Relaxed structures: Cs2Ge2Cl3Br3

Hydrostatic pressure was applied to Cs2Ge2Cl3Br3. The atoms and the lattice relaxed at each pressure.

Cs2Ge2Cl3Br3 (P-4m2), at 0.5 GPa, relaxed in PBE (GPAW):
{"group": "P-4m2", "cell": {"a": 5.456, "c": 10.879}, "sites": [["Br", "1c", 0.5, 0.5, 0.5], ["Br", "2g", 0, 0.5, 0.2454], ["Cl", "1b", 0.5, 0.5, 0], ["Cl", "2g", 0, 0.5, 0.7579], ["Cs", "1a", 0, 0, 0], ["Cs", "1d", 0, 0, 0.5], ["Ge", "2f", 0.5, 0.5, 0.242]]}

Cs2Ge2Cl3Br3 (P-4m2), at 1 GPa, relaxed in PBE (GPAW):
{"group": "P-4m2", "cell": {"a": 5.424, "c": 10.816}, "sites": [["Br", "1c", 0.5, 0.5, 0.5], ["Br", "2g", 0, 0.5, 0.2456], ["Cl", "1b", 0.5, 0.5, 0], ["Cl", "2g", 0, 0.5, 0.7576], ["Cs", "1a", 0, 0, 0], ["Cs", "1d", 0, 0, 0.5], ["Ge", "2f", 0.5, 0.5, 0.2422]]}

Cs2Ge2Cl3Br3 (P-4m2), at 1.5 GPa, relaxed in PBE (GPAW):
{"group": "P-4m2", "cell": {"a": 5.394, "c": 10.757}, "sites": [["Br", "1c", 0.5, 0.5, 0.5], ["Br", "2g", 0, 0.5, 0.2458], ["Cl", "1b", 0.5, 0.5, 0], ["Cl", "2g", 0, 0.5, 0.7574], ["Cs", "1a", 0, 0, 0], ["Cs", "1d", 0, 0, 0.5], ["Ge", "2f", 0.5, 0.5, 0.2424]]}

Cs2Ge2Cl3Br3 (P-4m2), at 2 GPa, relaxed in PBE (GPAW):
{"group": "P-4m2", "cell": {"a": 5.367, "c": 10.703}, "sites": [["Br", "1c", 0.5, 0.5, 0.5], ["Br", "2g", 0, 0.5, 0.2459], ["Cl", "1b", 0.5, 0.5, 0], ["Cl", "2g", 0, 0.5, 0.7572], ["Cs", "1a", 0, 0, 0], ["Cs", "1d", 0, 0, 0.5], ["Ge", "2f", 0.5, 0.5, 0.2425]]}
